RbTaOBr4 (C2)

The starting structure is a calculated one from the Alexandria database (agm002231135).

Method
The geometry is from r2SCAN+D3(BJ) (our DFT code, 500 eV cutoff) under symmetry constraints. Values from the hybrid HSE06+D3(BJ) (our DFT code), rVV10 (our DFT code) and the machine-learned potential SevenNet-l3i5+D3(BJ) follow a separate relaxation.

Computing times, on virtual CPUs of a shared AMD EPYC server
Method | k-points | One run
r2SCAN+D3(BJ) (our DFT code) | 7×7×3 | 75 s on 1 CPU
r2SCAN+D3(BJ) (VASP) | 7×7×3 | not given
rVV10 (our DFT code) | 7×7×3 | 52 s on 1 CPU
rSCAN (VASP) | 7×7×3 | not given
MVS (VASP) | 7×7×3 | not given
DD-RSH-CAM (our DFT code) | 4×4×2 | 73 s on 1 CPU
HSE06+D3(BJ) (our DFT code) | 4×4×2 | 60 s on 1 CPU
SevenNet-l3i5+D3(BJ) | n/a | under 1 s on 1 CPU
One run is the wall time to compute the 7-atom cell from scratch, at fixed geometry with those k-points, plus any analysis of its bands, orbitals and charges, which differs between methods. One run of DD-RSH-CAM (our DFT code) leaves out the run for its permittivity. Semilocal runs correct the energies, forces and stresses of HSE06+D3(BJ) (our DFT code) for a coarse k-mesh, and a single run's time leaves them out.

The formation energy's elemental references include the Br2 molecule. HSE06+D3(BJ) (our DFT code): In tests on layered crystals, this functional made a layer's own lattice about 1% too small, and put the layers about 3% too close. The HSE06+D3(BJ) k-mesh is coarse, which can put its gap about 0.05 eV off.

Structure
The crystal is monoclinic, C2 (No. 5), with a = 13.310 Å, b = 3.930 Å, c = 7.912 Å, β = 108.1°. Its sites are O 2b (0, 0.995, 1/2); Br 4c (0.1399, 0.504, 0.344), 4c (0.3542, 0.002, 0.201); Rb 2a (0, 0.000, 0); Ta 2b (0, 0.458, 1/2).

Properties
Property | r2SCAN+D3(BJ) | HSE06+D3(BJ) | rVV10 | SevenNet-l3i5+D3(BJ)
Band gap (eV) | 2.58 | 3.28 | 2.01 | n/a
Formation energy (eV/atom) | −1.928 | −1.843 | −1.849 | −1.740
Volume per atom (Å³) | 28.10 | 27.05 | 28.02 | 27.67
Bulk modulus (GPa) | n/a | 21 | 21 | 18
Harmonic-mean electron mass (m_e) | n/a | 1.175 | 1.157 | n/a
Shear modulus (GPa) | n/a | 15 | 14 | 11

In r2SCAN+D3(BJ) the gap is nearly direct; the valence edge is mainly Br p; the conduction edge is mainly Ta d. The hybrid DD-RSH-CAM in our DFT code disagrees on the band gap, giving 4.42 eV.

Stability
At 0 K, r2SCAN+D3(BJ) finds no imaginary vibration at the zone centre.